Trigonal NbW3Ti2C3 from first principles

This crystal was built from NbW3Mo2C3 (P3m1; itself made from Mo2C by substitution) by replacing Mo by Ti.

Method
Our DFT code relaxed the cell in r2SCAN, with our DFT code's soft PAW datasets, plane waves to 500 eV, Gaussian smearing of 0.1 eV. A copy was also relaxed with PBEsol (our DFT code).

Computing times, on virtual CPUs of a shared AMD EPYC server
Method | k-points | One run
r2SCAN (our DFT code) | 12×12×2 | 55 s on 1 CPU
PBEsol (our DFT code) | 12×12×2 | 30 s on 1 CPU
r2SCAN-L (VASP) | 12×12×2 | not given
revTPSS (VASP) | 12×12×2 | not given
HSE06 (our DFT code) | 11×11×2 | 56 s on 4 CPUs
One run is the wall time to compute the 9-atom cell from scratch, at fixed geometry with those k-points, plus any analysis of its bands, orbitals and charges, which differs between methods.

The formation energy's elemental references include diamond-cubic C. The resistivity is only the part that phonons cause in a perfect, ordered crystal, by the Boltzmann equation with harmonic phonons and no thermal expansion. In tests, half of 74 compounds measured 1.1 to 2 times r2SCAN's value, or 1.2 to 2.1 times PBEsol's, in part from their defects. A quarter measured more, carbides often several times as much, and a few about a third less than was computed. Spin-orbit coupling is left out, and can matter with W: in tests with Ta, W, Re, Ir and Pt, leaving it out put the resistivity 4 to 36% low. The mean over directions is the inverse of the mean conductivity, and is near a polycrystal's value.

Structure
The crystal is trigonal (P3m1). Its primitive cell in fractional coordinates:
a, b, c = 3.043, 3.043, 14.352 Å; α, β, γ = 90°, 90°, 120°
C 0.3333 0.6667 0.1637
C 0.3333 0.6667 0.502
C 0.3333 0.6667 0.8317
Nb 0 0 0.2536
Ti 0.6667 0.3333 0.0808
Ti 0.6667 0.3333 0.7486
W 0.6667 0.3333 0.4191
W 0 0 0.5845
W 0 0 0.916

Properties
Property | r2SCAN | PBEsol
Formation energy (eV/atom) | −0.448 | −0.426
Volume per atom (Å³) | 12.79 | 12.58
Resistivity from phonons at 300 K (mean over directions), in μΩ cm | 31.1 | 31.3
Bulk modulus (GPa) | n/a | 259

It has no band gap in r2SCAN, and the states at the Fermi level are mainly W d and Ti d. It has none in HSE06 either.

Stability
At 0 K, r2SCAN finds no imaginary vibration in a supercell of 450 atoms.